Relaxed structures: Cu3TaSe4

A uniaxial stress strained Cu3TaSe4 along [111]. Positive strain is tensile. Indices refer to the conventional cell of the ordered crystal (P-43m). The atoms and the rest of the lattice relaxed, so that the only stress is the imposed one.

Cu3TaSe4 (P-43m), relaxed in PBE (Quantum ESPRESSO) (doubtful):
{"group": "P-43m", "cell": {"a": 5.713}, "sites": [["Cu", "3d", 0, 0, 0.5], ["Se", "4e", 0.2487, 0.2487, 0.7513], ["Ta", "1a", 0, 0, 0]]}

Cu3TaSe4 (P-43m), -0.5% uniaxial strain along [111], relaxed in PBE (Quantum ESPRESSO) (doubtful):
{"group": "R3m", "cell": {"a": 8.101, "c": 9.849}, "sites": [["Cu", "9b", 0.0005, 0.5002, 0.4997], ["Se", "3a", 0, 0, 0.7504], ["Se", "9b", 0.0026, 0.5013, 0.7501], ["Ta", "3a", 0, 0, 0.0002]]}

Cu3TaSe4 (P-43m), -1% uniaxial strain along [111], relaxed in PBE (Quantum ESPRESSO) (doubtful):
{"group": "R3m", "cell": {"a": 8.113, "c": 9.799}, "sites": [["Cu", "9b", 0.0009, 0.5005, 0.4994], ["Se", "3a", 0, 0, 0.7493], ["Se", "9b", 0.0031, 0.5015, 0.7507], ["Ta", "3a", 0, 0, 0.0004]]}

Cu3TaSe4 (P-43m), -1.5% uniaxial strain along [111], relaxed in PBE (Quantum ESPRESSO) (doubtful):
{"group": "R3m", "cell": {"a": 8.128, "c": 9.75}, "sites": [["Cu", "9b", 0.0013, 0.5007, 0.4991], ["Se", "3a", 0, 0, 0.7483], ["Se", "9b", 0.0036, 0.5018, 0.7513], ["Ta", "3a", 0, 0, 0.0006]]}

Cu3TaSe4 (P-43m), -1.5% uniaxial strain along [111], other dimensions held, relaxed in PBE (Quantum ESPRESSO) (doubtful):
{"group": "R3m", "cell": {"a": 8.082, "c": 9.75}, "sites": [["Cu", "9b", 0.001, 0.5005, 0.4993], ["Se", "3a", 0, 0, 0.748], ["Se", "9b", 0.0017, 0.5009, 0.7512], ["Ta", "3a", 0, 0, 0.0004]]}
